Relaxed structures: Ti3Ni4

In Ti3Ni4, every Ti atom was replaced by Al, Ta or W. Each began in the structure of Ti3Ni4, and the atoms and the lattice relaxed within its symmetry.

Al3Ni4 (I4/mmm), unstable to distortion according to a learned potential, relaxed in r2SCAN (VASP):
{"group": "I4/mmm", "cell": {"a": 2.961, "c": 18.931}, "sites": [["Al", "2a", 0, 0, 0], ["Al", "4e", 0, 0, 0.2966], ["Ni", "4e", 0, 0, 0.1449], ["Ni", "4e", 0, 0, 0.4311]]}

Ta3Ni4 (I4/mmm), relaxed in PBEsol (VASP):
{"group": "I4/mmm", "cell": {"a": 3.131, "c": 19.299}, "sites": [["Ni", "4e", 0, 0, 0.1354], ["Ni", "4e", 0, 0, 0.4326], ["Ta", "2a", 0, 0, 0], ["Ta", "4e", 0, 0, 0.2975]]}

W3Ni4 (I4/mmm), relaxed in PBEsol (VASP):
{"group": "I4/mmm", "cell": {"a": 3.097, "c": 18.513}, "sites": [["Ni", "4e", 0, 0, 0.1362], ["Ni", "4e", 0, 0, 0.4295], ["W", "2a", 0, 0, 0], ["W", "4e", 0, 0, 0.2924]]}

Al3Ni4 (I4/mmm), held on the lattice of Ti3Ni4, relaxed in r2SCAN (VASP):
{"group": "I4/mmm", "cell": {"a": 3.078, "c": 19.125}, "sites": [["Al", "2a", 0, 0, 0], ["Al", "4e", 0, 0, 0.2976], ["Ni", "4e", 0, 0, 0.1453], ["Ni", "4e", 0, 0, 0.4316]]}

Al3Ni4 (I4/mmm), held on the lattice of Ti3Ni4, relaxed in PBEsol (VASP):
{"group": "I4/mmm", "cell": {"a": 3.049, "c": 19.032}, "sites": [["Al", "2a", 0, 0, 0], ["Al", "4e", 0, 0, 0.298], ["Ni", "4e", 0, 0, 0.1445], ["Ni", "4e", 0, 0, 0.4316]]}
